Hexagonal BaSrMn2O6 from first principles

The starting structure is Materials Project mp-1227420.

VASP relaxed the atoms and the lattice in PBE+U, with PBE PAW potentials (O, Mn_pv, Sr_sv, Ba_sv_GW), a 520 eV cutoff, Gaussian smearing of 0.05 eV, U = 3.9 eV on Mn d and 5×5×3 k-points along the computed cell's own vectors. r2SCAN was run once at that geometry, with no U, from the same starting spins. The spins are collinear and spin–orbit coupling is left out, so no moment has an orbital part. An atom's moment is the part within a sphere round it, so the atoms' moments needn't add up to the cell's. In a test, such moments on V to Ni lay typically 0.2 to 0.4 μB from measured ordered moments. In a test, a search of spin orders like the one below ended with antiparallel spins for three in four known antiferromagnets, and with parallel ones for seven in eight ferromagnets.

Computing times, on virtual CPUs of a shared server
Method | k-points | Work | Runs | Total CPU time
PBE+U (VASP) | 5×5×3 | 1 cell of 20 atoms, relaxed | 6 | 69 min
r2SCAN (VASP) | 5×5×3 | 1 cell of 20 atoms, fixed geometry | 1 | 34 min
A total includes any relaxation, mostly from another method's geometry, and further runs for band edges, spin states, other properties or references, whose cells and meshes can differ.

The PBE+U formation energy is against the pure elements, each relaxed by the same method but with no U on Mn. It includes the fitted corrections of Wang et al. (2021) that the Materials Project uses: −0.687 eV for each O and −1.668 eV for each Mn. In a test on known compounds, such values lay typically 0.05 eV per atom from measured enthalpies, and over 0.18 in one case of ten. It doesn't show whether the crystal is stable against other compounds.

The crystal is hexagonal (P63/mmc). Its 20-atom cell in fractional coordinates:
a, b, c = 5.627, 5.627, 9.253 Å; α, β, γ = 90°, 90°, 120°
O 0.5 0.5 0.5
O 0.5 0 0.5
O 0 0.5 0.5
O 0.5 0.5 0
O 0.5 0 0
O 0 0.5 0
O 0.815 0.185 0.25
O 0.815 0.6301 0.25
O 0.3699 0.185 0.25
O 0.185 0.815 0.75
O 0.185 0.3699 0.75
O 0.6301 0.815 0.75
Mn 0.6667 0.3333 0.1118
Mn 0.6667 0.3333 0.3882
Mn 0.3333 0.6667 0.8882
Mn 0.3333 0.6667 0.6118
Sr 0.3333 0.6667 0.25
Sr 0.6667 0.3333 0.75
Ba 0 0 0.5
Ba 0 0 0

Spin moments in μB, in the same order of atoms:
PBE+U: 0.00 0.00 0.00 0.00 0.00 0.00 −0.09 −0.09 −0.09 0.09 0.09 0.09 3.02 3.02 −3.02 −3.02 0.01 −0.01 0.00 0.00
r2SCAN: 0.00 0.00 0.00 0.00 0.00 0.00 −0.04 −0.04 −0.04 0.04 0.04 0.04 2.79 2.79 −2.79 −2.79 0.00 0.00 0.00 0.00

Net spin moment of the 20-atom cell: PBE+U gives 0.00 μB, r2SCAN gives 0.00 μB
Formation energy: PBE+U gives −2.503 eV/atom
Volume: PBE+U gives 12.69 Å³ per atom

In PBE+U the state given has antiparallel spins that cancel, and a gap at the computed k-points. Its spins started with sizes of 5 μB on Mn. The crystal was first relaxed from a start with parallel spins, and two other patterns of signs were then tried at that geometry. The lower lay 39 meV per atom of Mn below the first state, so it was relaxed in its turn and is the one given. The first had parallel spins, with a net moment of 12.00 μB for this cell. An order that wasn't tried may lie lower. The relaxation kept the symmetry of the atoms and their starting spins. Any distortions of under 0.02 Å were then averaged out.